Relaxed structures: PbSiC2

Hydrostatic pressure was applied to PbSiC2. The atoms and the lattice relaxed at each pressure.

PbSiC2 (Pmm2), unstable to distortion according to a learned potential, relaxed in LDA (CP2K):
{"group": "Pmm2", "cell": {"a": 2.626, "b": 3.09, "c": 7.29}, "sites": [["C", "1b", 0, 0.5, 0.3504], ["C", "1d", 0.5, 0.5, 0.445], ["Pb", "1a", 0, 0, 0.0848], ["Si", "1c", 0.5, 0, 0.6197]]}

PbSiC2 (Pmm2), at 0.5 GPa, relaxed in r2SCAN+rVV10 (VASP):
{"group": "Pmm2", "cell": {"a": 2.669, "b": 3.131, "c": 7.422}, "sites": [["C", "1b", 0, 0.5, 0.3512], ["C", "1d", 0.5, 0.5, 0.447], ["Pb", "1a", 0, 0, 0.0852], ["Si", "1c", 0.5, 0, 0.6166]]}

PbSiC2 (Pmm2), at 0.5 GPa, relaxed in rev-vdW-DF2 (VASP):
{"group": "Pmm2", "cell": {"a": 2.681, "b": 3.147, "c": 7.349}, "sites": [["C", "1b", 0, 0.5, 0.3525], ["C", "1d", 0.5, 0.5, 0.4469], ["Pb", "1a", 0, 0, 0.0789], ["Si", "1c", 0.5, 0, 0.6217]]}

PbSiC2 (Pmm2), at 0.5 GPa, relaxed in LDA (CP2K):
{"group": "Pmm2", "cell": {"a": 2.624, "b": 3.084, "c": 7.24}, "sites": [["C", "1b", 0, 0.5, 0.3504], ["C", "1d", 0.5, 0.5, 0.4454], ["Pb", "1a", 0, 0, 0.0827], ["Si", "1c", 0.5, 0, 0.6215]]}

PbSiC2 (Pmm2), at 1 GPa, relaxed in r2SCAN+rVV10 (VASP):
{"group": "Pmm2", "cell": {"a": 2.667, "b": 3.125, "c": 7.374}, "sites": [["C", "1b", 0, 0.5, 0.3512], ["C", "1d", 0.5, 0.5, 0.4475], ["Pb", "1a", 0, 0, 0.0831], ["Si", "1c", 0.5, 0, 0.6182]]}

PbSiC2 (Pmm2), at 1 GPa, relaxed in rev-vdW-DF2 (VASP):
{"group": "Pmm2", "cell": {"a": 2.68, "b": 3.141, "c": 7.301}, "sites": [["C", "1b", 0, 0.5, 0.3524], ["C", "1d", 0.5, 0.5, 0.4472], ["Pb", "1a", 0, 0, 0.0771], ["Si", "1c", 0.5, 0, 0.6233]]}

PbSiC2 (Pmm2), at 1 GPa, relaxed in LDA (CP2K):
{"group": "Pmm2", "cell": {"a": 2.622, "b": 3.079, "c": 7.195}, "sites": [["C", "1b", 0, 0.5, 0.3503], ["C", "1d", 0.5, 0.5, 0.4458], ["Pb", "1a", 0, 0, 0.0808], ["Si", "1c", 0.5, 0, 0.6231]]}

PbSiC2 (Pmm2), at 1.5 GPa, relaxed in r2SCAN+rVV10 (VASP):
{"group": "Pmm2", "cell": {"a": 2.665, "b": 3.119, "c": 7.333}, "sites": [["C", "1b", 0, 0.5, 0.3511], ["C", "1d", 0.5, 0.5, 0.4478], ["Pb", "1a", 0, 0, 0.0814], ["Si", "1c", 0.5, 0, 0.6197]]}

PbSiC2 (Pmm2), at 1.5 GPa, relaxed in rev-vdW-DF2 (VASP):
{"group": "Pmm2", "cell": {"a": 2.678, "b": 3.135, "c": 7.263}, "sites": [["C", "1b", 0, 0.5, 0.3524], ["C", "1d", 0.5, 0.5, 0.4474], ["Pb", "1a", 0, 0, 0.0756], ["Si", "1c", 0.5, 0, 0.6246]]}

PbSiC2 (Pmm2), at 1.5 GPa, relaxed in LDA (CP2K):
{"group": "Pmm2", "cell": {"a": 2.621, "b": 3.073, "c": 7.156}, "sites": [["C", "1b", 0, 0.5, 0.3503], ["C", "1d", 0.5, 0.5, 0.4461], ["Pb", "1a", 0, 0, 0.0791], ["Si", "1c", 0.5, 0, 0.6245]]}

PbSiC2 (Pmm2), at 2 GPa, relaxed in r2SCAN+rVV10 (VASP):
{"group": "Pmm2", "cell": {"a": 2.663, "b": 3.113, "c": 7.296}, "sites": [["C", "1b", 0, 0.5, 0.3511], ["C", "1d", 0.5, 0.5, 0.4481], ["Pb", "1a", 0, 0, 0.0799], ["Si", "1c", 0.5, 0, 0.621]]}

PbSiC2 (Pmm2), at 2 GPa, relaxed in rev-vdW-DF2 (VASP):
{"group": "Pmm2", "cell": {"a": 2.676, "b": 3.129, "c": 7.232}, "sites": [["C", "1b", 0, 0.5, 0.3523], ["C", "1d", 0.5, 0.5, 0.4476], ["Pb", "1a", 0, 0, 0.0744], ["Si", "1c", 0.5, 0, 0.6257]]}

PbSiC2 (Pmm2), at 2 GPa, relaxed in LDA (CP2K):
{"group": "Pmm2", "cell": {"a": 2.619, "b": 3.068, "c": 7.123}, "sites": [["C", "1b", 0, 0.5, 0.3503], ["C", "1d", 0.5, 0.5, 0.4464], ["Pb", "1a", 0, 0, 0.0776], ["Si", "1c", 0.5, 0, 0.6257]]}
